Relaxed structures: AgNbO3

The crystal structure of AgNbO3 was changed from Pm-3m to P4/mbm, R-3 or R3c. The composition was held, and the atoms and the lattice relaxed within each structure's symmetry.

AgNbO3 (P4/mbm), unstable to distortion according to a learned potential, relaxed in r2SCAN (VASP):
{"group": "P4/mbm", "cell": {"a": 5.534, "c": 3.966}, "sites": [["Ag", "2c", 0, 0.5, 0.5], ["Nb", "2a", 0, 0, 0], ["O", "2b", 0, 0, 0.5], ["O", "4g", 0.2006, 0.2994, 0]]}

AgNbO3 (P4/mbm), unstable to distortion according to a learned potential, relaxed in PBE (VASP):
{"group": "P4/mbm", "cell": {"a": 5.581, "c": 3.99}, "sites": [["Ag", "2c", 0, 0.5, 0.5], ["Nb", "2a", 0, 0, 0], ["O", "2b", 0, 0, 0.5], ["O", "4g", 0.2023, 0.2977, 0]]}

AgNbO3 (R3c), relaxed in r2SCAN (VASP):
{"group": "R3c", "cell": {"a": 5.536, "c": 13.867}, "sites": [["Ag", "6a", 0, 0, 0.2397], ["Nb", "6a", 0, 0, 0.4842], ["O", "18b", 0.001, 0.4369, 0.2492]]}
